Relaxed structures: ZnSiN2

In ZnSiN2, one N atom in 16 (site 2 of 2) was replaced by S or As. All runs used one cell of 32 atoms, in which the atoms and the lattice relaxed.

S substituting for N (site 2 of 2) in ZnSiN2 (Pna21), 1 in 16, relaxed in r2SCAN:
32
Lattice="-5.3424 0.0131 -5.104 5.3357 -0.0216 -5.097 0.0173 -6.3628 -5.1058" pbc="T T T"
S 0.534 -5.519 -13.32
Si -0.543 -3.762 -12.67
N 2.464 -5.756 -10.962
N -2.912 -5.738 -11.022
N -0.315 -3.781 -10.959
Zn 0.484 -5.57 -10.228
Zn -2.242 -3.969 -10.186
Zn 3.13 -3.955 -10.198
Si 0.385 -2.384 -10.178
N 0.317 -2.58 -8.437
N 0.625 -5.381 -8.123
N -2.008 -4.145 -8.134
N 3.201 -4.101 -8.122
Si 2.315 -5.559 -7.666
Si -2.732 -5.604 -7.579
Si -0.332 -3.979 -7.649
Zn -3.14 -2.402 -7.639
Zn 2.178 -2.354 -7.623
Zn -0.644 -1.055 -7.571
N -0.282 -3.772 -5.901
N -3.268 -2.187 -5.574
N 2.071 -2.203 -5.558
N -0.597 -0.989 -5.559
N 4.736 -1.038 -5.573
Zn 0.442 -5.613 -5.423
Si 0.386 -2.375 -5.09
Si -2.288 -0.795 -5.108
Si 3.061 -0.828 -5.074
N -2.323 -0.654 -3.354
N 0.294 -2.515 -3.329
N 2.932 -0.622 -3.34
Zn -0.415 -0.769 -2.565

S substituting for N (site 2 of 2) in ZnSiN2 (Pna21), 1 in 16, relaxed in PBEsol:
32
Lattice="-5.3384 0.0105 -5.1056 5.3324 -0.0178 -5.0994 0.014 -6.337 -5.107" pbc="T T T"
S 0.531 -5.497 -13.328
Si -0.547 -3.739 -12.672
N -2.923 -5.703 -11.025
N 2.447 -5.722 -10.953
N -0.323 -3.779 -10.952
Zn 0.48 -5.548 -10.232
Zn -2.242 -3.954 -10.187
Zn 3.129 -3.939 -10.197
Si 0.391 -2.377 -10.179
N 0.326 -2.563 -8.432
N 0.612 -5.371 -8.145
N -2.022 -4.109 -8.147
N 3.19 -4.074 -8.138
Si 2.306 -5.536 -7.675
Si -0.341 -3.968 -7.651
Si -2.729 -5.58 -7.576
Zn -3.139 -2.394 -7.639
Zn 2.177 -2.343 -7.62
Zn -0.637 -1.047 -7.571
N -0.294 -3.765 -5.896
N -3.258 -2.192 -5.589
N 2.077 -2.204 -5.571
N -0.591 -0.973 -5.571
N 4.742 -1.023 -5.582
Zn 0.44 -5.587 -5.416
Si 0.389 -2.364 -5.091
Si -2.287 -0.791 -5.114
Si 3.064 -0.826 -5.076
N -2.323 -0.664 -3.357
N 0.303 -2.491 -3.324
N 2.938 -0.633 -3.334
Zn -0.423 -0.762 -2.557

S substituting for N (site 2 of 2) in ZnSiN2 (Pna21), 1 in 16, relaxed in r2SCAN+rVV10:
32
Lattice="-5.3306 0.0125 -5.0949 5.3239 -0.0211 -5.0879 0.0167 -6.3477 -5.0967" pbc="T T T"
S 0.532 -5.506 -13.297
Si -0.543 -3.752 -12.647
N -2.908 -5.721 -11.002
N 2.455 -5.741 -10.939
N -0.316 -3.775 -10.937
Zn 0.481 -5.557 -10.21
Zn -2.24 -3.959 -10.167
Zn 3.121 -3.946 -10.179
Si 0.386 -2.38 -10.16
N 0.319 -2.573 -8.421
N 0.62 -5.37 -8.113
N -2.008 -4.13 -8.122
N 3.191 -4.088 -8.11
Si 2.308 -5.546 -7.654
Si -2.725 -5.591 -7.564
Si -0.334 -3.971 -7.635
Zn -3.131 -2.398 -7.626
Zn 2.174 -2.349 -7.608
Zn -0.64 -1.052 -7.556
N -0.285 -3.764 -5.889
N -3.258 -2.184 -5.568
N 2.068 -2.2 -5.551
N -0.593 -0.983 -5.55
N 4.728 -1.035 -5.565
Zn 0.439 -5.599 -5.412
Si 0.386 -2.369 -5.08
Si -2.283 -0.792 -5.1
Si 3.056 -0.827 -5.065
N 0.296 -2.506 -3.321
N -2.318 -0.656 -3.349
N 2.927 -0.624 -3.332
Zn -0.414 -0.766 -2.558

As substituting for N (site 2 of 2) in ZnSiN2 (Pna21), 1 in 16, relaxed in r2SCAN:
32
Lattice="-5.3725 0.0162 -5.0938 5.3554 -0.0304 -5.076 0.0192 -6.3607 -5.0937" pbc="T T T"
As 0.472 -5.599 -13.323
Si -0.564 -3.797 -12.633
N -2.899 -5.743 -11.004
N 2.501 -5.738 -10.892
N -0.345 -3.774 -10.898
Zn 0.482 -5.574 -10.258
Si 0.372 -2.37 -10.161
Zn -2.264 -3.979 -10.149
Zn 3.17 -3.951 -10.145
N 0.318 -2.573 -8.428
N 0.63 -5.386 -8.112
N -1.998 -4.126 -8.102
N 3.163 -4.057 -8.077
Si -0.317 -3.965 -7.652
Si -2.804 -5.569 -7.561
Si 2.331 -5.563 -7.647
Zn -3.178 -2.423 -7.613
Zn 2.164 -2.319 -7.6
Zn -0.676 -1.087 -7.518
N -0.28 -3.764 -5.911
N -3.28 -2.181 -5.553
N 4.74 -1.054 -5.618
N 2.078 -2.213 -5.533
N -0.604 -1.013 -5.508
Zn 0.467 -5.605 -5.433
Si 0.39 -2.392 -5.059
Si -2.288 -0.79 -5.065
Si 3.081 -0.835 -5.057
N 0.295 -2.511 -3.302
N 2.911 -0.662 -3.321
N -2.272 -0.629 -3.309
Zn -0.391 -0.774 -2.589

As substituting for N (site 2 of 2) in ZnSiN2 (Pna21), 1 in 16, relaxed in PBEsol:
32
Lattice="-5.3687 0.0153 -5.0963 5.3521 -0.0261 -5.079 0.0166 -6.3385 -5.0944" pbc="T T T"
As 0.46 -5.588 -13.336
Si -0.566 -3.78 -12.637
N -2.905 -5.712 -11.005
N 2.486 -5.704 -10.887
N -0.35 -3.768 -10.894
Zn 0.481 -5.553 -10.261
Si 0.377 -2.358 -10.166
Zn -2.263 -3.964 -10.149
Zn 3.17 -3.933 -10.144
N 0.325 -2.552 -8.427
N 0.623 -5.373 -8.131
N -2.006 -4.099 -8.113
N 3.154 -4.029 -8.09
Si 2.327 -5.54 -7.654
Si -0.321 -3.951 -7.658
Si -2.812 -5.546 -7.56
Zn -3.174 -2.416 -7.61
Zn 2.161 -2.304 -7.598
Zn -0.684 -1.09 -7.511
N -0.29 -3.759 -5.91
N -3.271 -2.183 -5.562
N 4.743 -1.038 -5.632
N 2.084 -2.214 -5.544
N -0.597 -0.999 -5.515
Zn 0.468 -5.583 -5.439
Si 0.395 -2.385 -5.059
Si -2.287 -0.786 -5.067
Si 3.083 -0.83 -5.06
N 0.306 -2.494 -3.297
N 2.914 -0.669 -3.319
N -2.268 -0.635 -3.305
Zn -0.392 -0.767 -2.589

As substituting for N (site 2 of 2) in ZnSiN2 (Pna21), 1 in 16, relaxed in r2SCAN+rVV10:
32
Lattice="-5.3608 0.0156 -5.0854 5.3436 -0.0297 -5.0675 0.0185 -6.3462 -5.0852" pbc="T T T"
As 0.468 -5.589 -13.303
Si -0.564 -3.788 -12.611
N -2.894 -5.728 -10.985
N 2.492 -5.721 -10.872
N -0.345 -3.768 -10.878
Zn 0.48 -5.562 -10.239
Zn -2.262 -3.97 -10.132
Zn 3.162 -3.94 -10.127
Si 0.372 -2.365 -10.144
N 0.319 -2.565 -8.413
N 0.626 -5.375 -8.102
N -1.997 -4.114 -8.09
N 3.153 -4.044 -8.066
Si 2.325 -5.55 -7.635
Si -0.318 -3.956 -7.64
Zn -3.169 -2.42 -7.599
Zn 2.159 -2.311 -7.586
Si -2.8 -5.556 -7.548
Zn -0.677 -1.087 -7.502
N -0.282 -3.756 -5.901
N 4.731 -1.05 -5.612
N -3.271 -2.178 -5.545
N 2.076 -2.21 -5.525
N -0.6 -1.008 -5.499
Zn 0.464 -5.593 -5.426
Si -2.283 -0.788 -5.056
Si 0.391 -2.387 -5.049
Si 3.076 -0.833 -5.048
N 0.297 -2.505 -3.295
N 2.905 -0.663 -3.315
N -2.265 -0.629 -3.302
Zn -0.388 -0.772 -2.586
